Relaxed structures: Pb4SSe2Te

In Pb4SSe2Te, every Pb atom was replaced by Zn, Ge, Cd or Sn. Each began in the structure of Pb4SSe2Te, and the atoms and the lattice relaxed within its symmetry.

Pb4SSe2Te (C2/m), relaxed in HSE06 (our DFT code):
{"group": "C2/m", "cell": {"a": 14.566, "b": 4.386, "c": 7.592, "beta": 99.91}, "sites": [["Pb", "4i", 0.1216, 0.5, 0.3903], ["Pb", "4i", 0.1316, 0, 0.8613], ["S", "2c", 0, 0, 0.5], ["Se", "4i", 0.2411, 0, 0.2483], ["Te", "2b", 0, 0.5, 0]]}

Pb4SSe2Te (C2/m), relaxed in HISS (our DFT code):
{"group": "C2/m", "cell": {"a": 14.526, "b": 4.373, "c": 7.565, "beta": 99.88}, "sites": [["Pb", "4i", 0.1215, 0.5, 0.3899], ["Pb", "4i", 0.1317, 0, 0.8619], ["S", "2c", 0, 0, 0.5], ["Se", "4i", 0.2412, 0, 0.2483], ["Te", "2b", 0, 0.5, 0]]}

Pb4SSe2Te (C2/m), relaxed in optB88-vdW (CP2K):
{"group": "C2/m", "cell": {"a": 14.764, "b": 4.45, "c": 7.706, "beta": 99.96}, "sites": [["Pb", "4i", 0.1218, 0.5, 0.3906], ["Pb", "4i", 0.1316, 0, 0.8607], ["S", "2c", 0, 0, 0.5], ["Se", "4i", 0.2412, 0, 0.2489], ["Te", "2b", 0, 0.5, 0]]}

Zn4SSe2Te (C2/m), unstable to distortion according to a learned potential, relaxed in r2SCAN (our DFT code):
{"group": "C2/m", "cell": {"a": 12.707, "b": 3.761, "c": 6.677, "beta": 100.3}, "sites": [["S", "2c", 0, 0, 0.5], ["Se", "4i", 0.2446, 0.5, 0.7359], ["Te", "2b", 0, 0.5, 0], ["Zn", "4i", 0.1177, 0.5, 0.3995], ["Zn", "4i", 0.1314, 0, 0.8362]]}

Zn4SSe2Te (C2/m), unstable to distortion according to a learned potential, relaxed in HSE06 (our DFT code):
{"group": "C2/m", "cell": {"a": 12.74, "b": 3.78, "c": 6.689, "beta": 100.44}, "sites": [["S", "2c", 0, 0, 0.5], ["Se", "4i", 0.2446, 0.5, 0.736], ["Te", "2b", 0, 0.5, 0], ["Zn", "4i", 0.1174, 0.5, 0.3999], ["Zn", "4i", 0.1318, 0, 0.8366]]}

Zn4SSe2Te (C2/m), unstable to distortion according to a learned potential, relaxed in HISS (our DFT code):
{"group": "C2/m", "cell": {"a": 12.722, "b": 3.788, "c": 6.648, "beta": 100.56}, "sites": [["S", "2c", 0, 0, 0.5], ["Se", "4i", 0.242, 0.5, 0.7343], ["Te", "2b", 0, 0.5, 0], ["Zn", "4i", 0.116, 0.5, 0.3994], ["Zn", "4i", 0.1314, 0, 0.8355]]}

Ge4SSe2Te (C2/m), unstable to distortion according to a learned potential, relaxed in r2SCAN (our DFT code):
{"group": "C2/m", "cell": {"a": 13.325, "b": 4.002, "c": 6.891, "beta": 99.45}, "sites": [["Ge", "4i", 0.1196, 0.5, 0.389], ["Ge", "4i", 0.1331, 0, 0.8676], ["S", "2c", 0, 0, 0.5], ["Se", "4i", 0.2403, 0, 0.2476], ["Te", "2b", 0, 0.5, 0]]}

Ge4SSe2Te (C2/m), unstable to distortion according to a learned potential, relaxed in HSE06 (our DFT code):
{"group": "C2/m", "cell": {"a": 13.316, "b": 3.996, "c": 6.887, "beta": 99.48}, "sites": [["Ge", "4i", 0.1193, 0.5, 0.3893], ["Ge", "4i", 0.1334, 0, 0.8672], ["S", "2c", 0, 0, 0.5], ["Se", "4i", 0.2399, 0, 0.247], ["Te", "2b", 0, 0.5, 0]]}

Ge4SSe2Te (C2/m), unstable to distortion according to a learned potential, relaxed in HISS (our DFT code):
{"group": "C2/m", "cell": {"a": 13.374, "b": 3.986, "c": 6.875, "beta": 99.05}, "sites": [["Ge", "4i", 0.1158, 0.5, 0.387], ["Ge", "4i", 0.1367, 0, 0.8754], ["S", "2c", 0, 0, 0.5], ["Se", "4i", 0.2391, 0, 0.2445], ["Te", "2b", 0, 0.5, 0]]}

Cd4SSe2Te (C2/m), unstable to distortion according to a learned potential, relaxed in r2SCAN (our DFT code):
{"group": "C2/m", "cell": {"a": 13.456, "b": 4.041, "c": 7.077, "beta": 100.31}, "sites": [["Cd", "4i", 0.1199, 0.5, 0.3945], ["Cd", "4i", 0.1317, 0, 0.8523], ["S", "2c", 0, 0, 0.5], ["Se", "4i", 0.2495, 0.5, 0.7415], ["Te", "2b", 0, 0.5, 0]]}

Cd4SSe2Te (C2/m), unstable to distortion according to a learned potential, relaxed in HSE06 (our DFT code):
{"group": "C2/m", "cell": {"a": 13.449, "b": 4.053, "c": 7.068, "beta": 100.36}, "sites": [["Cd", "4i", 0.1196, 0.5, 0.3944], ["Cd", "4i", 0.1314, 0, 0.8517], ["S", "2c", 0, 0, 0.5], ["Se", "4i", 0.2486, 0.5, 0.7408], ["Te", "2b", 0, 0.5, 0]]}

Cd4SSe2Te (C2/m), unstable to distortion according to a learned potential, relaxed in HISS (our DFT code):
{"group": "C2/m", "cell": {"a": 13.401, "b": 4.046, "c": 7.035, "beta": 100.36}, "sites": [["Cd", "4i", 0.1194, 0.5, 0.3938], ["Cd", "4i", 0.1312, 0, 0.8518], ["S", "2c", 0, 0, 0.5], ["Se", "4i", 0.2477, 0.5, 0.7404], ["Te", "2b", 0, 0.5, 0]]}

Sn4SSe2Te (C2/m), relaxed in r2SCAN (our DFT code):
{"group": "C2/m", "cell": {"a": 14.291, "b": 4.283, "c": 7.347, "beta": 99.27}, "sites": [["S", "2c", 0, 0, 0.5], ["Se", "4i", 0.2382, 0, 0.2454], ["Sn", "4i", 0.1199, 0.5, 0.3902], ["Sn", "4i", 0.1332, 0, 0.8639], ["Te", "2b", 0, 0.5, 0]]}

Sn4SSe2Te (C2/m), relaxed in HSE06 (our DFT code):
{"group": "C2/m", "cell": {"a": 14.274, "b": 4.277, "c": 7.348, "beta": 99.35}, "sites": [["S", "2c", 0, 0, 0.5], ["Se", "4i", 0.2382, 0, 0.2452], ["Sn", "4i", 0.1197, 0.5, 0.3901], ["Sn", "4i", 0.1333, 0, 0.864], ["Te", "2b", 0, 0.5, 0]]}

Sn4SSe2Te (C2/m), relaxed in HISS (our DFT code):
{"group": "C2/m", "cell": {"a": 14.277, "b": 4.267, "c": 7.329, "beta": 99.19}, "sites": [["S", "2c", 0, 0, 0.5], ["Se", "4i", 0.2378, 0, 0.2439], ["Sn", "4i", 0.1187, 0.5, 0.389], ["Sn", "4i", 0.1342, 0, 0.8668], ["Te", "2b", 0, 0.5, 0]]}

Sn4SSe2Te (C2/m), relaxed in optB88-vdW (CP2K):
{"group": "C2/m", "cell": {"a": 14.521, "b": 4.368, "c": 7.531, "beta": 99.67}, "sites": [["S", "2c", 0, 0, 0.5], ["Se", "4i", 0.2397, 0, 0.2472], ["Sn", "4i", 0.121, 0.5, 0.3904], ["Sn", "4i", 0.1322, 0, 0.862], ["Te", "2b", 0, 0.5, 0]]}

Sn4SSe2Te (C2/m), held on the lattice of Pb4SSe2Te, relaxed in r2SCAN (our DFT code):
{"group": "C2/m", "cell": {"a": 14.593, "b": 4.395, "c": 7.593, "beta": 99.84}, "sites": [["S", "2c", 0, 0, 0.5], ["Se", "4i", 0.2392, 0, 0.2431], ["Sn", "4i", 0.117, 0.5, 0.3875], ["Sn", "4i", 0.1358, 0, 0.8719], ["Te", "2b", 0, 0.5, 0]]}

Sn4SSe2Te (C2/m), held on the lattice of Pb4SSe2Te, relaxed in HSE06 (our DFT code):
{"group": "C2/m", "cell": {"a": 14.568, "b": 4.386, "c": 7.59, "beta": 99.9}, "sites": [["S", "2c", 0, 0, 0.5], ["Se", "4i", 0.2394, 0, 0.243], ["Sn", "4i", 0.1169, 0.5, 0.3873], ["Sn", "4i", 0.1359, 0, 0.872], ["Te", "2b", 0, 0.5, 0]]}

Sn4SSe2Te (C2/m), held on the lattice of Pb4SSe2Te, relaxed in HISS (our DFT code):
{"group": "C2/m", "cell": {"a": 14.525, "b": 4.373, "c": 7.564, "beta": 99.86}, "sites": [["S", "2c", 0, 0, 0.5], ["Se", "4i", 0.2388, 0, 0.2409], ["Sn", "4i", 0.1155, 0.5, 0.3862], ["Sn", "4i", 0.1371, 0, 0.8751], ["Te", "2b", 0, 0.5, 0]]}
